Crystal record: Cr3Ge5Se2Te6 (Cm)

This crystal was built from Sn3Ge5Se2Te6 (Cm; itself made from GeTe by substitution) by replacing Sn by Cr.

Structure relaxed by PBEsol in the program VASP. Also run on that structure: r2SCAN (GPAW). Relaxed separately: the machine-learned potential PET-OMat-S.

Computing times, on virtual CPUs of a shared Intel Xeon server
Method | k-points | One run
PBEsol (VASP) | 8×8×1 | not given
r2SCAN (GPAW) | 8×8×1 | 20 min on 8 CPUs
HSE06 (VASP) | 5×5×1 | not given
PET-OMat-S | n/a | under 1 s on 1 CPU
PBEsol+DMFT (w2dynamics) | 10×10×2 | not given
One run is the wall time to compute the 16-atom cell from scratch, at fixed geometry with those k-points, plus any analysis of its bands, orbitals and charges, which differs between methods. DMFT's k-points and times are for primitive cells, which can have fewer atoms, and one run covers its bands and all the iterations of its loop.

The spins were started parallel, and another order may lie lower.

data_Cr3Ge5Se2Te6
_symmetry_space_group_name_H-M 'Cm'
_symmetry_Int_Tables_number 8
_cell_length_a 7.036
_cell_length_b 4.03
_cell_length_c 26.333
_cell_angle_alpha 90
_cell_angle_beta 94.89
_cell_angle_gamma 90
loop_
_atom_site_label
_atom_site_fract_x
_atom_site_fract_y
_atom_site_fract_z
Ge1 0.7288 0 0.2437
Ge2 0.1042 0 0.3763
Ge3 0.4818 0 0.5089
Ge4 0.2562 0 0.7491
Ge5 0.622 0 0.8658
Se1 0.5349 0 0.686
Se2 0.9152 0 0.8074
Cr1 0.9824 0 0.9938
Cr2 0.3589 0 0.1157
Cr3 0.8644 0 0.6374
Te1 0.6722 0 0.0548
Te2 0.0479 0 0.174
Te3 0.4245 0 0.3093
Te4 0.8027 0 0.4435
Te5 0.1835 0 0.5782
Te6 0.2895 0 0.9351

At 0 K, PET-OMat-S finds no imaginary vibration in a supercell of 64 atoms.

Property | Method and value
Formation energy (eV/atom) | PBEsol gives −0.034, PET-OMat-S gives −0.076
Spin moment per atom (μB) | PBEsol gives 0.75, r2SCAN gives 0.75
Volume per atom (Å³) | PBEsol gives 23.25, PET-OMat-S gives 25.09
Bulk modulus (GPa) | PET-OMat-S gives 40

It has no band gap in PBEsol. Dynamical mean-field theory (PBEsol+DMFT in w2dynamics; U = 4.5 eV and J = 0.7 eV on Cr d; a static U of 3 eV on Se p and 2 eV on Te p) describes the paramagnet at 600 K. Such results depend on U and J, and some true Mott insulators stay metals. The paramagnet is a bad metal, in which d electrons of Cr scatter too strongly to form quasiparticles, so it has no mass enhancement. It has unscreened d moments of up to 4.1 μB.